Orthorhombic Ca4MgCo3S8 from first principles

This crystal was modelled from BaMgS2 (Pmmn) by replacing Ba by Ca, then replacing 75% of the Mg by Co in an ordered pattern.

VASP relaxed the cell in r2SCAN, with PBE PAW potentials (Mg, S, Ca_sv, Co), a 450 eV cutoff, Gaussian smearing of 0.1 eV. A copy was also relaxed with PBEsol (VASP) and the machine-learned potential PET-OMat-S.

Computing times, on virtual CPUs of a shared AMD EPYC server
Method | k-points | One run
r2SCAN (VASP) | 6×6×6 | 39 min on 16 CPUs
PBEsol (VASP) | 6×6×6 | 6.9 min on 16 CPUs
HSE06 (VASP) | 3×3×3 | 1.8 h on 16 CPUs
PET-OMat-S | n/a | under 1 s on 1 CPU
One run is the wall time to compute the 16-atom cell from scratch, at fixed geometry with those k-points, plus any analysis of its bands, orbitals and charges, which differs between methods.

r2SCAN tends to overstate a metal's moments. The formation energy's elemental references include the S8 molecule. The density of states is a broadened average over interpolated bands, and can be 20% or more from the value at the Fermi level itself. The spins were started parallel, and another order may lie lower.

The crystal is orthorhombic, Fmm2 (No. 42), with a = 7.636 Å, b = 9.372 Å, c = 17.781 Å. Its sites are Co 8b (1/4, 1/4, 0.2032), 4a (0, 0, 0.7969); Mg 4a (0, 0, 0.2958); S 8b (1/4, 1/4, 0.0735), 4a (0, 0, 0.9271), 4a (0, 0, 0.4311), 8d (0.261, 0, 0.2130), 8c (0, 0.255, 0.2799); Ca 8b (1/4, 1/4, 0.4187), 4a (0, 0, 0.5871), 4a (0, 0, 0.0852).

At 0 K, PET-OMat-S finds almost no stiffness against one strain. Its r2SCAN energy of mixing from CaMgS2 and CaCoS2 in the Pmmn structure is −5 meV/atom.

Property | r2SCAN | PBEsol | PET-OMat-S
Formation energy (eV/atom) | −1.410 | −1.229 | −1.176
Spin moment per atom (μB) | 0.44 | 0.10 | n/a
Volume per atom (Å³) | 19.88 | 18.23 | 19.26
Density of states within 0.4 eV of E_F (states/eV per atom) | 0.27 | 0.51 | n/a

It has no band gap in r2SCAN, and the states at the Fermi level are mainly Co d and S p. PBEsol+DMFT in the program w2dynamics has no result, as it moved more charge than its fixed density allows.